Relaxed structures: NaS2

One point defect at a time was put into NaS2: Na vacancy (4-fold site); Na vacancy (6-fold site); S vacancy (2-fold site). The perfect cell has 24 atoms. Its lattice was held, and the atoms relaxed.

A neutral Na vacancy (4-fold site) in NaS2 (I-42d), 24-atom cell, spin-polarized, relaxed in PBE (VASP):
23
Lattice="-4.843 4.843 5.9737 4.843 -4.843 5.9737 4.843 4.843 -5.9737" pbc="T T T"
S 5.069 2.421 -2.505
S 1.536 5.996 -1.726
Na 2.217 2.388 -1.502
S 3.555 6.003 -1.237
S 0.477 7.204 -0.444
S 7.195 -0.298 0.565
S 2.491 0.298 0.565
Na 0 4.843 1.017
S 3.622 3.449 1.179
Na 6.912 2.451 1.535
S 3.722 1.465 1.777
Na 0 0 1.912
S 2.4 4.534 2.426
S -0.226 2.422 3.468
S 3.307 -1.153 4.248
Na 2.626 2.455 4.472
S 1.288 -1.16 4.736
Na 0 4.843 4.949
S 4.366 -2.361 5.53
S 1.221 1.394 7.152
Na -2.069 2.392 7.509
S 1.121 3.378 7.751
S 2.443 0.309 8.4

A neutral Na vacancy (6-fold site) in NaS2 (I-42d), 24-atom cell, spin-polarized, relaxed in PBE (VASP):
{"group": "C2", "cell": {"a": 15.38, "b": 9.686, "c": 9.686, "beta": 129.03}, "sites": [["Na", "2b", 0, 0.1254, 0.5], ["Na", "4c", 0.0368, 0.8587, 0.2526], ["Na", "4c", 0.2059, 0.3736, 0.9801], ["Na", "4c", 0.2412, 0.1242, 0.2772], ["S", "4c", 0.0201, 0.5183, 0.4147], ["S", "4c", 0.0207, 0.2601, 0.1242], ["S", "4c", 0.0786, 0.1203, 0.8657], ["S", "4c", 0.098, 0.6252, 0.8103], ["S", "4c", 0.1653, 0.9013, 0.6417], ["S", "4c", 0.1815, 0.8443, 0.1657], ["S", "4c", 0.2163, 0.233, 0.5992], ["S", "4c", 0.2341, 0.5299, 0.3773]]}

A neutral S vacancy (2-fold site) in NaS2 (I-42d), 24-atom cell, relaxed in PBE (VASP):
23
Lattice="-4.843 4.843 5.9737 4.843 -4.843 5.9737 4.843 4.843 -5.9737" pbc="T T T"
S 5.14 2.342 -2.542
Na 2.37 2.653 -1.584
S 3.388 5.882 -1.266
S 0.354 7.101 -0.361
S 7.273 -0.306 0.582
S 2.614 0.943 0.819
S 3.581 2.787 1.076
Na 0.032 4.611 1.139
Na 6.873 2.405 1.471
Na 2.689 6.829 1.607
Na 0.082 0.09 2.044
S 2.57 4.023 2.442
S -0.339 2.438 3.628
S 3.38 -1.21 4.107
Na 4.86 4.669 4.118
S 6.229 1.104 4.212
Na 2.442 2.047 4.528
S 1.381 -1.197 4.65
Na -0.059 4.869 5.123
S 4.483 -2.461 5.377
S 1.102 1.388 7.174
S 1.096 3.395 7.694
S 2.332 0.252 8.427
